Computed properties of In3GaSe4 (Pm)

The starting structure is that of InSe (R3m), with 1/4 of the In replaced by Ga in one ordered arrangement.

How was it computed?
The DFT code relaxed the cell in PBE+D3(BJ), with the DFT code's soft PAW datasets, plane waves to 420 eV, Gaussian smearing of 0.02 eV. That geometry also served for the hybrid HSE06+D3(BJ)-ATM. A copy was also relaxed with the machine-learned potential PET-OMat-S+D3(BJ).

Computing times, on virtual CPUs of a shared Intel Xeon (Granite Rapids) server
Method | k-points | One run
PBE+D3(BJ) | 4×7×3 | 2 min on 1 CPU
r2SCAN+D3(BJ) | 4×7×3 | 82 s on 1 CPU
HSE06+D3(BJ)-ATM | 2×4×2 | 2.3 min on 4 CPUs
PET-OMat-S+D3(BJ) | n/a | under 1 s on 1 CPU
One run is the wall time to compute the 8-atom cell from scratch, at fixed geometry with those k-points, plus any analysis of its bands, orbitals and charges, which differs between methods.

What does the calculation predict?
Property | Method and value
Band gap (eV) | PBE+D3(BJ) gives 0.31, HSE06+D3(BJ)-ATM gives 1.06
Formation energy (eV/atom) | PBE+D3(BJ) gives −0.487, PET-OMat-S+D3(BJ) gives −0.495
Volume per atom (Å³) | PBE+D3(BJ) gives 27.99, PET-OMat-S+D3(BJ) gives 28.01
Bulk modulus (GPa) | PBE+D3(BJ) gives 28, PET-OMat-S+D3(BJ) gives 28

In PBE+D3(BJ) the gap is direct; the valence edge is mainly Se p; the conduction edge is mainly In s, Se p and Se s. r2SCAN+D3(BJ) in a DFT program disagrees on the formation energy, giving −0.655 eV/atom.

What is known of its stability?
At 0 K, PBE+D3(BJ) finds no imaginary vibration at the zone centre.

Where are the atoms?
The crystal is monoclinic (Pm). Its primitive cell in fractional coordinates:
a, b, c = 6.882, 3.964, 8.521 Å; α, β, γ = 90°, 105.6°, 90°
Ga 0.6082 0.5 0.3405
Se 0.611 0 0.8533
Se 0.8117 0 0.4752
Se 0.1201 0.5 0.8391
Se 0.3449 0.5 0.4904
In 0.1158 0 0.3336
In 0.0009 0 0.9955
In 0.5027 0.5 0.0186